Relaxed structures: Fe2Pd8Al

Films of Fe2Pd8Al with (001) faces were cut to different thicknesses. Each has the bulk's composition, and bare surfaces. Indices refer to the conventional cell of the ordered crystal (C2/m). The in-plane lattice was held at the bulk's, and all atoms relaxed.

The (001) surface of Fe2Pd8Al (C2/m), 5.8 Å film, spin-polarized, relaxed in PBEsol:
11
Lattice="3.9021 0 0 -1.9511 6.8297 0 0 0 18.3239" pbc="T T F"
Pd 1.951 4.65 6.68
Fe 1.951 2.082 7.349
Pd 0 6.246 7.577
Pd 0 3.558 8.031
Pd 0 0.963 8.533
Al 1.951 5.26 9.162
Pd 1.951 2.728 9.791
Pd 1.951 0.133 10.293
Pd 0 4.275 10.747
Fe 0 1.609 10.975
Pd 1.951 5.871 11.644

The (001) surface of Fe2Pd8Al (C2/m), 5.8 Å film, spin-polarized, relaxed in r2SCAN:
11
Lattice="3.9785 0 0 -1.9893 6.8458 0 0 0 18.3239" pbc="T T F"
Pd 1.989 4.652 6.684
Fe 1.989 2.068 7.365
Pd 0 6.229 7.613
Pd 0 3.532 7.999
Pd 0 0.935 8.538
Al 1.989 5.273 9.162
Pd 1.989 2.765 9.786
Pd 1.989 0.167 10.325
Pd 0 4.316 10.711
Fe 0 1.632 10.959
Pd 1.989 5.894 11.64

The (001) surface of Fe2Pd8Al (C2/m), 11.6 Å film, spin-polarized, relaxed in PBEsol:
22
Lattice="3.9021 0 0 -1.9511 6.8297 0 0 0 24.1203" pbc="T T F"
Pd 1.951 4.666 6.649
Fe 1.951 2.07 7.297
Pd 0 6.263 7.604
Pd 0 3.561 7.988
Pd 0 0.98 8.612
Al 1.951 5.256 9.132
Pd 1.951 2.669 9.69
Pd 1.951 0.096 10.301
Pd 0 4.253 10.705
Fe 0 1.635 11.219
Pd 1.951 5.869 11.801
Pd 1.951 3.082 12.32
Fe 1.951 0.487 12.901
Pd 0 4.698 13.415
Pd 0 2.026 13.82
Pd 1.951 6.283 14.43
Al 1.951 3.696 14.988
Pd 1.951 1.142 15.508
Pd 0 5.39 16.132
Pd 0 2.689 16.516
Fe 0 0.052 16.823
Pd 1.951 4.286 17.471

The (001) surface of Fe2Pd8Al (C2/m), 11.6 Å film, spin-polarized, relaxed in r2SCAN:
22
Lattice="3.9785 0 0 -1.9893 6.8458 0 0 0 24.1203" pbc="T T F"
Pd 1.989 4.691 6.636
Fe 1.989 2.069 7.284
Pd 0 6.264 7.636
Pd 0 3.557 7.937
Pd 0 0.976 8.615
Al 1.989 5.278 9.115
Pd 1.989 2.725 9.655
Pd 1.989 0.144 10.328
Pd 0 4.297 10.68
Fe 0 1.686 11.182
Pd 1.989 5.898 11.801
Pd 1.989 3.075 12.32
Fe 1.989 0.441 12.938
Pd 0 4.675 13.441
Pd 0 1.982 13.793
Pd 1.989 6.247 14.465
Al 1.989 3.695 15.005
Pd 1.989 1.151 15.505
Pd 0 5.416 16.184
Pd 0 2.709 16.485
Fe 0 0.058 16.836
Pd 1.989 4.282 17.484

The (001) surface of Fe2Pd8Al (C2/m), 17.4 Å film, spin-polarized, relaxed in PBEsol:
33
Lattice="3.9021 0 0 -1.9511 6.8297 0 0 0 29.9166" pbc="T T F"
Pd 1.951 4.675 6.657
Fe 1.951 2.08 7.292
Pd 0 6.269 7.603
Pd 0 3.57 7.992
Pd 0 0.986 8.606
Al 1.951 5.265 9.146
Pd 1.951 2.672 9.684
Pd 1.951 0.096 10.299
Pd 0 4.257 10.71
Fe 0 1.639 11.204
Pd 1.951 5.88 11.82
Pd 1.951 3.082 12.313
Fe 1.951 0.476 12.896
Pd 0 4.702 13.427
Pd 0 2.016 13.795
Pd 1.951 6.272 14.484
Al 1.951 3.691 14.958
Pd 1.951 1.11 15.433
Pd 0 5.366 16.121
Pd 0 2.68 16.489
Fe 0 0.077 17.021
Pd 1.951 4.3 17.604
Pd 1.951 1.502 18.096
Fe 0 5.743 18.712
Pd 0 3.125 19.206
Pd 0 0.456 19.618
Pd 1.951 4.71 20.232
Al 1.951 2.118 20.771
Pd 0 6.396 21.31
Pd 0 3.812 21.924
Pd 0 1.113 22.314
Fe 1.951 5.302 22.624
Pd 1.951 2.707 23.259

The (001) surface of Fe2Pd8Al (C2/m), 17.4 Å film, spin-polarized, relaxed in r2SCAN:
33
Lattice="3.9785 0 0 -1.9893 6.8458 0 0 0 29.9166" pbc="T T F"
Pd 1.989 4.705 6.634
Fe 1.989 2.086 7.268
Pd 0 6.276 7.618
Pd 0 3.573 7.934
Pd 0 0.985 8.592
Al 1.989 5.291 9.12
Pd 1.989 2.734 9.639
Pd 1.989 0.148 10.308
Pd 0 4.307 10.68
Fe 0 1.694 11.15
Pd 1.989 5.918 11.812
Pd 1.989 3.09 12.3
Fe 1.989 0.444 12.906
Pd 0 4.692 13.451
Pd 0 1.986 13.745
Pd 1.989 6.256 14.513
Al 1.989 3.7 14.958
Pd 1.989 1.144 15.404
Pd 0 5.413 16.172
Pd 0 2.708 16.466
Fe 0 0.11 17.011
Pd 1.989 4.309 17.617
Pd 1.989 1.482 18.105
Fe 0 5.706 18.767
Pd 0 3.093 19.237
Pd 0 0.405 19.609
Pd 1.989 4.666 20.277
Al 1.989 2.108 20.797
Pd 0 6.415 21.325
Pd 0 3.827 21.982
Pd 0 1.124 22.299
Fe 1.989 5.314 22.649
Pd 1.989 2.695 23.283
